Relaxed structures: PdCoO2

The amount of Cu in PdCoO2 was varied, by putting it in place of one Pd atom in cells of 28 and 16 atoms. In each cell the atoms and the lattice relaxed.

PdCoO2 (R-3m), relaxed in LAK (VASP):
{"group": "R-3m", "cell": {"a": 2.892, "c": 18.017}, "sites": [["Co", "3b", 0, 0, 0.5], ["O", "6c", 0, 0, 0.113], ["Pd", "3a", 0, 0, 0]]}

Cu substituting for Pd in PdCoO2 (R-3m), 14.3% Cu, relaxed in PBEsol (VASP):
{"group": "R-3", "cell": {"a": 7.435, "c": 17.565}, "sites": [["Co", "3b", 0, 0, 0.5], ["Co", "18f", 0.0477, 0.8102, 0.166], ["Cu", "3a", 0, 0, 0], ["O", "6c", 0, 0, 0.1091], ["O", "18f", 0.0465, 0.8082, 0.5543], ["O", "18f", 0.0477, 0.8099, 0.7795], ["Pd", "18f", 0.0467, 0.8076, 0.6668]]}

Cu substituting for Pd in PdCoO2 (R-3m), 14.3% Cu, relaxed in LAK (VASP):
{"group": "R-3", "cell": {"a": 7.644, "c": 17.916}, "sites": [["Co", "3b", 0, 0, 0.5], ["Co", "18f", 0.0477, 0.8103, 0.1658], ["Cu", "3a", 0, 0, 0], ["O", "6c", 0, 0, 0.1087], ["O", "18f", 0.046, 0.8081, 0.5538], ["O", "18f", 0.0473, 0.81, 0.7801], ["Pd", "18f", 0.0455, 0.8066, 0.6669]]}

Cu substituting for Pd in PdCoO2 (R-3m), 25% Cu, relaxed in PBEsol (VASP):
{"group": "R-3m", "cell": {"a": 5.617, "c": 17.515}, "sites": [["Co", "3b", 0, 0, 0.5], ["Co", "9d", 0, 0.5, 0.5], ["Cu", "3a", 0, 0, 0], ["O", "6c", 0, 0, 0.1095], ["O", "18h", 0.0009, 0.5005, 0.8874], ["Pd", "9e", 0, 0.5, 0]]}

Cu substituting for Pd in PdCoO2 (R-3m), 25% Cu, relaxed in LAK (VASP):
{"group": "R-3m", "cell": {"a": 5.775, "c": 17.846}, "sites": [["Co", "3b", 0, 0, 0.5], ["Co", "9d", 0, 0.5, 0.5], ["Cu", "3a", 0, 0, 0], ["O", "6c", 0, 0, 0.1092], ["O", "18h", 0.0011, 0.5005, 0.8868], ["Pd", "9e", 0, 0.5, 0]]}
